Relaxed structures: BaTiO3

The crystal structure of BaTiO3 was changed from Amm2 to P4mm or Pm-3m. The composition was held, and the atoms and the lattice relaxed within each structure's symmetry.

BaTiO3 (Amm2), relaxed in PW91 (VASP):
{"group": "Amm2", "cell": {"a": 3.983, "b": 5.763, "c": 5.803}, "sites": [["Ba", "2a", 0, 0, 0.9931], ["O", "2a", 0, 0, 0.5147], ["O", "4e", 0.5, 0.243, 0.2671], ["Ti", "2b", 0.5, 0, 0.4782]]}

BaTiO3 (Pm-3m), unstable to distortion according to a learned potential, relaxed in PW91 (VASP):
{"group": "Pm-3m", "cell": {"a": 4.02}, "sites": [["Ba", "1b", 0.5, 0.5, 0.5], ["O", "3d", 0, 0, 0.5], ["Ti", "1a", 0, 0, 0]]}
